Relaxed structures: GaSe

In GaSe, a fraction x of the Ga atoms was replaced by In. Every composition used one cell of 12 atoms with 6 of these sites, and the atoms and the lattice relaxed.

GaSe (C2/m), relaxed in r2SCAN+D3(BJ) (our DFT code):
{"group": "C2/m", "cell": {"a": 16.618, "b": 3.76, "c": 9.823, "beta": 104.9}, "sites": [["Ga", "4i", 0.0665, 0, 0.0876], ["Ga", "4i", 0.1378, 0.5, 0.4243], ["Ga", "4i", 0.2459, 0.5, 0.301], ["Se", "4i", 0.0445, 0, 0.3292], ["Se", "4i", 0.1566, 0.5, 0.6793], ["Se", "4i", 0.1573, 0.5, 0.0583]]}

GaSe (C2/m), relaxed in rVV10 (our DFT code):
{"group": "C2/m", "cell": {"a": 16.526, "b": 3.856, "c": 9.864, "beta": 102.64}, "sites": [["Ga", "4i", 0.0669, 0, 0.0864], ["Ga", "4i", 0.1351, 0.5, 0.4258], ["Ga", "4i", 0.2471, 0.5, 0.2973], ["Se", "4i", 0.0408, 0, 0.3326], ["Se", "4i", 0.1532, 0.5, 0.6844], ["Se", "4i", 0.1602, 0.5, 0.0533]]}

GaSe (C2/m), relaxed in LDA (VASP):
{"group": "C2/m", "cell": {"a": 16.036, "b": 3.732, "c": 9.569, "beta": 102.84}, "sites": [["Ga", "4i", 0.0669, 0, 0.0875], ["Ga", "4i", 0.1369, 0.5, 0.4278], ["Ga", "4i", 0.2486, 0.5, 0.2988], ["Se", "4i", 0.0417, 0, 0.3337], ["Se", "4i", 0.1514, 0.5, 0.6861], ["Se", "4i", 0.1607, 0.5, 0.0549]]}

GaSe (C2/m), relaxed in vdW-DF2 (VASP):
{"group": "C2/m", "cell": {"a": 17.18, "b": 3.963, "c": 10.211, "beta": 103.51}, "sites": [["Ga", "4i", 0.0664, 0, 0.0856], ["Ga", "4i", 0.1343, 0.5, 0.4227], ["Ga", "4i", 0.244, 0.5, 0.2976], ["Se", "4i", 0.0419, 0, 0.3302], ["Se", "4i", 0.1577, 0.5, 0.0548], ["Se", "4i", 0.1579, 0.5, 0.6799]]}

GaSe (C2/m), relaxed in r2SCAN+rVV10 (our DFT code):
{"group": "C2/m", "cell": {"a": 16.597, "b": 3.761, "c": 9.817, "beta": 104.76}, "sites": [["Ga", "4i", 0.0665, 0, 0.0876], ["Ga", "4i", 0.1378, 0.5, 0.4245], ["Ga", "4i", 0.2461, 0.5, 0.3009], ["Se", "4i", 0.0443, 0, 0.3295], ["Se", "4i", 0.1563, 0.5, 0.6798], ["Se", "4i", 0.1576, 0.5, 0.0582]]}

GaSe (C2/m), relaxed in HSE06+D3(BJ) (our DFT code):
{"group": "C2/m", "cell": {"a": 16.193, "b": 3.732, "c": 9.611, "beta": 103.12}, "sites": [["Ga", "4i", 0.0671, 0, 0.0877], ["Ga", "4i", 0.1372, 0.5, 0.4277], ["Ga", "4i", 0.2488, 0.5, 0.2988], ["Se", "4i", 0.0427, 0, 0.333], ["Se", "4i", 0.1521, 0.5, 0.6852], ["Se", "4i", 0.1602, 0.5, 0.0556]]}

InGa5Se6 (Cm), relaxed in r2SCAN+D3(BJ) (our DFT code):
{"group": "Cm", "cell": {"a": 16.724, "b": 3.796, "c": 9.887, "beta": 102.8}, "sites": [["Ga", "2a", 0.073, 0, 0.0976], ["Ga", "2a", 0.1394, 0.5, 0.4273], ["Ga", "2a", 0.2475, 0.5, 0.3014], ["Ga", "2a", 0.2529, 0, 0.698], ["Ga", "2a", 0.3614, 0, 0.5712], ["In", "2a", 0.4342, 0.5, 0.9154], ["Se", "2a", 0.0484, 0, 0.3363], ["Se", "2a", 0.1563, 0.5, 0.6783], ["Se", "2a", 0.1616, 0.5, 0.0642], ["Se", "2a", 0.3289, 0, 0.9397], ["Se", "2a", 0.3427, 0, 0.3177], ["Se", "2a", 0.4537, 0.5, 0.653]]}

InGa5Se6 (Cm), relaxed in rVV10 (our DFT code):
{"group": "Cm", "cell": {"a": 16.648, "b": 3.893, "c": 9.947, "beta": 100.78}, "sites": [["Ga", "2a", 0.0732, 0, 0.0963], ["Ga", "2a", 0.1367, 0.5, 0.4285], ["Ga", "2a", 0.2486, 0.5, 0.2978], ["Ga", "2a", 0.2516, 0, 0.7015], ["Ga", "2a", 0.364, 0, 0.57], ["In", "2a", 0.4339, 0.5, 0.9164], ["Se", "2a", 0.0446, 0, 0.3389], ["Se", "2a", 0.1528, 0.5, 0.683], ["Se", "2a", 0.1642, 0.5, 0.0591], ["Se", "2a", 0.3265, 0, 0.9446], ["Se", "2a", 0.3462, 0, 0.3132], ["Se", "2a", 0.4575, 0.5, 0.6506]]}

InGa5Se6 (Cm), relaxed in HSE06+D3(BJ) (our DFT code):
{"group": "Cm", "cell": {"a": 16.282, "b": 3.766, "c": 9.676, "beta": 101.13}, "sites": [["Ga", "2a", 0.0735, 0, 0.0973], ["Ga", "2a", 0.1384, 0.5, 0.4305], ["Ga", "2a", 0.2499, 0, 0.7003], ["Ga", "2a", 0.2503, 0.5, 0.2991], ["Ga", "2a", 0.362, 0, 0.5679], ["In", "2a", 0.434, 0.5, 0.9152], ["Se", "2a", 0.0462, 0, 0.3394], ["Se", "2a", 0.1515, 0.5, 0.6844], ["Se", "2a", 0.1643, 0.5, 0.0612], ["Se", "2a", 0.3267, 0, 0.9427], ["Se", "2a", 0.3475, 0, 0.3119], ["Se", "2a", 0.4557, 0.5, 0.6501]]}

InGa5Se6 (Cm), relaxed in LDA (CP2K):
{"group": "Cm", "cell": {"a": 16.255, "b": 3.775, "c": 9.692, "beta": 101.25}, "sites": [["Ga", "2a", 0.0732, 0, 0.0972], ["Ga", "2a", 0.1383, 0.5, 0.4294], ["Ga", "2a", 0.2493, 0.5, 0.2992], ["Ga", "2a", 0.2509, 0, 0.7001], ["Ga", "2a", 0.3623, 0, 0.5691], ["In", "2a", 0.4341, 0.5, 0.9152], ["Se", "2a", 0.0456, 0, 0.3392], ["Se", "2a", 0.1522, 0.5, 0.6833], ["Se", "2a", 0.1643, 0.5, 0.0605], ["Se", "2a", 0.3266, 0, 0.9436], ["Se", "2a", 0.3468, 0, 0.3129], ["Se", "2a", 0.4565, 0.5, 0.6501]]}

In2GaSe3 (C2/m), relaxed in r2SCAN+D3(BJ) (our DFT code):
{"group": "C2/m", "cell": {"a": 16.954, "b": 3.922, "c": 10.213, "beta": 100.95}, "sites": [["Ga", "4i", 0.2478, 0, 0.7091], ["In", "4i", 0.07, 0, 0.096], ["In", "4i", 0.141, 0.5, 0.435], ["Se", "4i", 0.0409, 0, 0.3435], ["Se", "4i", 0.1563, 0.5, 0.6974], ["Se", "4i", 0.1705, 0.5, 0.0659]]}

In2GaSe3 (C2/m), relaxed in rVV10 (our DFT code):
{"group": "C2/m", "cell": {"a": 16.854, "b": 4.023, "c": 10.276, "beta": 98.98}, "sites": [["Ga", "4i", 0.2463, 0, 0.7125], ["In", "4i", 0.0705, 0, 0.0944], ["In", "4i", 0.138, 0.5, 0.4361], ["Se", "4i", 0.0371, 0, 0.3456], ["Se", "4i", 0.1521, 0.5, 0.7018], ["Se", "4i", 0.1732, 0.5, 0.0604]]}

In2GaSe3 (C2/m), relaxed in LDA (VASP):
{"group": "C2/m", "cell": {"a": 16.308, "b": 3.891, "c": 9.951, "beta": 99.01}, "sites": [["Ga", "4i", 0.2445, 0, 0.7125], ["In", "4i", 0.0704, 0, 0.0955], ["In", "4i", 0.1403, 0.5, 0.4374], ["Se", "4i", 0.0376, 0, 0.3474], ["Se", "4i", 0.15, 0.5, 0.7031], ["Se", "4i", 0.1741, 0.5, 0.0604]]}

In2GaSe3 (C2/m), relaxed in vdW-DF2 (VASP):
{"group": "C2/m", "cell": {"a": 17.566, "b": 4.147, "c": 10.651, "beta": 99.93}, "sites": [["Ga", "4i", 0.2497, 0.5, 0.2899], ["In", "4i", 0.0705, 0, 0.093], ["In", "4i", 0.1359, 0.5, 0.4331], ["Se", "4i", 0.0383, 0, 0.342], ["Se", "4i", 0.158, 0.5, 0.6964], ["Se", "4i", 0.1705, 0.5, 0.063]]}

In2GaSe3 (C2/m), relaxed in r2SCAN+rVV10 (our DFT code):
{"group": "C2/m", "cell": {"a": 16.902, "b": 3.921, "c": 10.195, "beta": 100.68}, "sites": [["Ga", "4i", 0.2474, 0, 0.7094], ["In", "4i", 0.0701, 0, 0.0961], ["In", "4i", 0.141, 0.5, 0.4354], ["Se", "4i", 0.0406, 0, 0.3441], ["Se", "4i", 0.1555, 0.5, 0.6982], ["Se", "4i", 0.171, 0.5, 0.0655]]}

In2GaSe3 (C2/m), relaxed in HSE06+D3(BJ) (our DFT code):
{"group": "C2/m", "cell": {"a": 16.464, "b": 3.886, "c": 9.987, "beta": 99.28}, "sites": [["Ga", "4i", 0.2445, 0, 0.7121], ["In", "4i", 0.0703, 0, 0.0957], ["In", "4i", 0.1408, 0.5, 0.4381], ["Se", "4i", 0.0392, 0, 0.3467], ["Se", "4i", 0.1508, 0.5, 0.7028], ["Se", "4i", 0.173, 0.5, 0.0622]]}

In5GaSe6 (Cm), relaxed in r2SCAN+D3(BJ) (our DFT code):
{"group": "Cm", "cell": {"a": 17.348, "b": 3.963, "c": 10.16, "beta": 100.41}, "sites": [["Ga", "2a", 0.1361, 0.5, 0.4324], ["In", "2a", 0.0678, 0, 0.0948], ["In", "2a", 0.2455, 0, 0.6963], ["In", "2a", 0.251, 0.5, 0.2975], ["In", "2a", 0.3708, 0, 0.5657], ["In", "2a", 0.4261, 0.5, 0.9154], ["Se", "2a", 0.0519, 0, 0.3531], ["Se", "2a", 0.1438, 0.5, 0.6756], ["Se", "2a", 0.1625, 0.5, 0.0544], ["Se", "2a", 0.3285, 0, 0.9431], ["Se", "2a", 0.3534, 0, 0.3029], ["Se", "2a", 0.4627, 0.5, 0.6687]]}

In5GaSe6 (Cm), relaxed in rVV10 (our DFT code):
{"group": "Cm", "cell": {"a": 17.242, "b": 4.062, "c": 10.215, "beta": 98.44}, "sites": [["Ga", "2a", 0.1336, 0.5, 0.4338], ["In", "2a", 0.0682, 0, 0.0936], ["In", "2a", 0.244, 0, 0.7008], ["In", "2a", 0.2528, 0.5, 0.2934], ["In", "2a", 0.3731, 0, 0.564], ["In", "2a", 0.4255, 0.5, 0.9167], ["Se", "2a", 0.0479, 0, 0.3553], ["Se", "2a", 0.1402, 0.5, 0.6812], ["Se", "2a", 0.1654, 0.5, 0.0489], ["Se", "2a", 0.3258, 0, 0.9488], ["Se", "2a", 0.3577, 0, 0.2979], ["Se", "2a", 0.4659, 0.5, 0.6656]]}

In5GaSe6 (Cm), relaxed in HSE06+D3(BJ) (our DFT code):
{"group": "Cm", "cell": {"a": 16.855, "b": 3.923, "c": 9.926, "beta": 98.54}, "sites": [["Ga", "2a", 0.135, 0.5, 0.4354], ["In", "2a", 0.0677, 0, 0.0948], ["In", "2a", 0.2432, 0, 0.6987], ["In", "2a", 0.2537, 0.5, 0.2945], ["In", "2a", 0.372, 0, 0.5623], ["In", "2a", 0.4256, 0.5, 0.916], ["Se", "2a", 0.0493, 0, 0.3565], ["Se", "2a", 0.1398, 0.5, 0.6823], ["Se", "2a", 0.165, 0.5, 0.0514], ["Se", "2a", 0.3257, 0, 0.9458], ["Se", "2a", 0.3584, 0, 0.2969], ["Se", "2a", 0.4647, 0.5, 0.6653]]}

In5GaSe6 (Cm), relaxed in LDA (CP2K):
{"group": "Cm", "cell": {"a": 16.812, "b": 3.936, "c": 9.944, "beta": 98.85}, "sites": [["Ga", "2a", 0.1343, 0.5, 0.4346], ["In", "2a", 0.0683, 0, 0.0946], ["In", "2a", 0.2438, 0, 0.6994], ["In", "2a", 0.2527, 0.5, 0.296], ["In", "2a", 0.3718, 0, 0.563], ["In", "2a", 0.4261, 0.5, 0.9149], ["Se", "2a", 0.0481, 0, 0.3557], ["Se", "2a", 0.1397, 0.5, 0.6816], ["Se", "2a", 0.1658, 0.5, 0.0505], ["Se", "2a", 0.326, 0, 0.9478], ["Se", "2a", 0.3575, 0, 0.2972], ["Se", "2a", 0.4659, 0.5, 0.6647]]}

InSe (C2/m), relaxed in r2SCAN+D3(BJ) (our DFT code):
{"group": "C2/m", "cell": {"a": 17.369, "b": 4.014, "c": 10.265, "beta": 100.06}, "sites": [["In", "4i", 0.0698, 0, 0.0908], ["In", "4i", 0.1336, 0.5, 0.4349], ["In", "4i", 0.2451, 0, 0.7065], ["Se", "4i", 0.0407, 0, 0.3396], ["Se", "4i", 0.1447, 0.5, 0.6949], ["Se", "4i", 0.1651, 0.5, 0.0557]]}

InSe (C2/m), relaxed in rVV10 (our DFT code):
{"group": "C2/m", "cell": {"a": 17.245, "b": 4.113, "c": 10.322, "beta": 98.05}, "sites": [["In", "4i", 0.0705, 0, 0.0895], ["In", "4i", 0.1311, 0.5, 0.4365], ["In", "4i", 0.2432, 0, 0.7105], ["Se", "4i", 0.0371, 0, 0.3421], ["Se", "4i", 0.1403, 0.5, 0.7001], ["Se", "4i", 0.1683, 0.5, 0.0501]]}

InSe (C2/m), relaxed in vdW-DF2 (VASP):
{"group": "C2/m", "cell": {"a": 17.967, "b": 4.241, "c": 10.712, "beta": 99.22}, "sites": [["In", "4i", 0.0704, 0, 0.0886], ["In", "4i", 0.1303, 0.5, 0.4327], ["In", "4i", 0.2463, 0, 0.7093], ["Se", "4i", 0.0388, 0, 0.3387], ["Se", "4i", 0.1457, 0.5, 0.694], ["Se", "4i", 0.1654, 0.5, 0.0522]]}

InSe (C2/m), relaxed in r2SCAN+rVV10 (our DFT code):
{"group": "C2/m", "cell": {"a": 17.305, "b": 4.011, "c": 10.239, "beta": 99.67}, "sites": [["In", "4i", 0.0699, 0, 0.0909], ["In", "4i", 0.1334, 0.5, 0.4355], ["In", "4i", 0.2447, 0, 0.707], ["Se", "4i", 0.0403, 0, 0.3404], ["Se", "4i", 0.1438, 0.5, 0.6961], ["Se", "4i", 0.1657, 0.5, 0.0553]]}

InSe (C2/m), relaxed in HSE06+D3(BJ) (our DFT code):
{"group": "C2/m", "cell": {"a": 16.851, "b": 3.972, "c": 10.028, "beta": 98.09}, "sites": [["In", "4i", 0.07, 0, 0.0906], ["In", "4i", 0.1327, 0.5, 0.4382], ["In", "4i", 0.2424, 0, 0.7096], ["Se", "4i", 0.0386, 0, 0.3433], ["Se", "4i", 0.1398, 0.5, 0.7009], ["Se", "4i", 0.1681, 0.5, 0.0528]]}

InSe (C2/m), relaxed in LDA (CP2K):
{"group": "C2/m", "cell": {"a": 16.803, "b": 3.986, "c": 10.046, "beta": 98.5}, "sites": [["In", "4i", 0.0703, 0, 0.0907], ["In", "4i", 0.1323, 0.5, 0.4371], ["In", "4i", 0.243, 0, 0.7088], ["Se", "4i", 0.0372, 0, 0.3426], ["Se", "4i", 0.1399, 0.5, 0.7002], ["Se", "4i", 0.1683, 0.5, 0.0512]]}
